Crystal record: CuPt2NiAl4 (Cmmm)

This crystal was derived from RuPt2NiAl4 (Cmmm; itself made from RuAl by substitution) by replacing Ru by Cu.

Method
VASP relaxed the cell in r2SCAN, with PBE PAW potentials (Al, Ni, Cu, Pt), a 500 eV cutoff, Gaussian smearing of 0.1 eV.

Computing times, on virtual CPUs of a shared Intel Xeon server
Method | k-points | One run
r2SCAN (VASP) | 8×8×13 | 3.5 min on 12 CPUs
One run is the wall time to compute the 8-atom cell from scratch, at fixed geometry with those k-points, plus any analysis of its bands, orbitals and charges, which differs between methods.

The properties listed below are for a state with no moment on Ni. The density of states is a broadened average over interpolated bands, and can be 20% or more from the value at the Fermi level itself.

Structure
The crystal is orthorhombic (Cmmm). Its primitive cell in POSCAR format:
CuPt2NiAl4
1.0
0 3.0319 -5.8691
0 3.0319 5.8691
3.0059 0 0
Al Ni Cu Pt
4 1 1 2
Direct
0.6413 0.8784 0
0.1216 0.3587 0
0.3587 0.1216 0
0.8784 0.6413 0
0 0 0.5
0.5 0.5 0.5
0.7444 0.2556 0.5
0.2556 0.7444 0.5

Properties
Property | r2SCAN
Formation energy (eV/atom) | −0.745
Volume per atom (Å³) | 13.37
Density of states at E_F (states/eV per atom) | 0.28

It has no band gap in r2SCAN. The machine-learned potential SevenNet-l3i5 has no result, as it relaxes the crystal to another structure.